Relaxed structures: TiPdGe

In TiPdGe, every Ti atom was replaced by Mn, Mo, Ta or W. Each began in the structure of TiPdGe, and the atoms and the lattice relaxed within its symmetry.

MnPdGe (P-62m), spin-polarized, relaxed in PBE (GPAW):
{"group": "P-62m", "cell": {"a": 7.012, "c": 3.174}, "sites": [["Ge", "1a", 0, 0, 0], ["Ge", "2d", "1/3", "2/3", 0.5], ["Mn", "3f", 0, 0.6174, 0], ["Pd", "3g", 0, 0.2871, 0.5]]}

MnPdGe (P-62m), held on the lattice of TiPdGe, spin-polarized, relaxed in PBE (GPAW):
{"group": "P-62m", "cell": {"a": 6.647, "c": 3.729}, "sites": [["Ge", "1a", 0, 0, 0], ["Ge", "2d", "1/3", "2/3", 0.5], ["Mn", "3f", 0, 0.5928, 0], ["Pd", "3g", 0, 0.2621, 0.5]]}
